Crystal record: Ni2Pd3Au (Cmmm)

This crystal was modelled from Fe2Pd3Au (Cmmm) by replacing Fe by Ni.

How was it computed?
The geometry is from PBEsol (VASP, 450 eV cutoff) under symmetry constraints. Single-point runs followed with r2SCAN (VASP). Values from the machine-learned potential PET-OMat-S follow a separate relaxation.

Computing times, on virtual CPUs of a shared Intel Xeon server
Method | k-points | One run
PBEsol (VASP) | 10×10×10 | not given
r2SCAN (VASP) | 10×10×10 | not given
PET-OMat-S | n/a | under 1 s on 1 CPU
PBEsol+DMFT (w2dynamics) | 10×10×10 | 22 min on 8 CPUs
One run is the wall time to compute the 6-atom cell from scratch, at fixed geometry with those k-points, plus any analysis of its bands, orbitals and charges, which differs between methods. DMFT's k-points and times are for primitive cells, which can have fewer atoms, and one run covers its bands and all the iterations of its loop.

The density of states is a broadened average over interpolated bands, and can be 20% or more from the value at the Fermi level itself. Bulk Ni2Pd3Au (Ni2Pd3Au) was computed with parallel spins. At its relaxed geometry under PBEsol, the lower of two antiparallel starts ends within 15 meV per magnetic atom, so the true order is left open.

Where are the atoms?
data_Ni2Pd3Au
_symmetry_space_group_name_H-M 'Cmmm'
_symmetry_Int_Tables_number 65
_cell_length_a 3.829
_cell_length_b 11.398
_cell_length_c 3.769
_cell_angle_alpha 90
_cell_angle_beta 90
_cell_angle_gamma 90
loop_
_atom_site_label
_atom_site_fract_x
_atom_site_fract_y
_atom_site_fract_z
Ni1 0 0.3278 0
Pd1 0 0.5 0.5
Pd2 0 0.1717 0.5
Au1 0 0 0

What does the calculation predict?
Property | Method and value
Formation energy (eV/atom) | PBEsol gives 0.040, PET-OMat-S gives 0.017
Spin moment per atom (μB) | PBEsol gives 0.36, r2SCAN gives 0.42
Volume per atom (Å³) | PBEsol gives 13.71, PET-OMat-S gives 14.38
Bulk modulus (GPa) | PET-OMat-S gives 166
Density of states within 0.4 eV of E_F (states/eV per atom) | PBEsol gives 1.47, r2SCAN gives 1.07

It has no band gap in PBEsol, and the states at the Fermi level are mainly Ni d and Pd d. Dynamical mean-field theory (PBEsol+DMFT in w2dynamics; U = 8.5 eV and J = 0.93 eV on Ni d; U = 5.1 eV and J = 0.7 eV on Pd d) describes the paramagnet at 600 K. Such results depend on U and J. The paramagnet is a metal whose quasiparticles are damped, so its mass enhancement is rough. It has a mass enhancement of 2.2 and unscreened d moments of up to 0.7 μB.

What is known of its stability?
At 0 K, PET-OMat-S finds no imaginary vibration in a supercell of 48 atoms. In PBEsol it is unstable against its elements.